Relaxed structures: TmAl2

In TmAl2, one Tm atom in 8 was replaced by Y or La. All runs used one cell of 24 atoms, in which the atoms and the lattice relaxed.

TmAl2 (Fd-3m), spin-polarized, relaxed in HSE06:
{"group": "Fd-3m", "origin": 2, "cell": {"a": 7.837}, "sites": [["Al", "16c", 0, 0, 0], ["Tm", "8b", 0.125, 0.125, 0.625]]}

Y substituting for Tm in TmAl2 (Fd-3m), 1 in 8, spin-polarized, relaxed in PBEsol:
{"group": "P-43m", "cell": {"a": 7.785}, "sites": [["Al", "4e", 0.1254, 0.1254, 0.8746], ["Al", "12i", 0.126, 0.3758, 0.6242], ["Tm", "3d", 0, 0, 0.5], ["Tm", "4e", 0.2473, 0.2473, 0.2473], ["Y", "1b", 0.5, 0.5, 0.5]]}
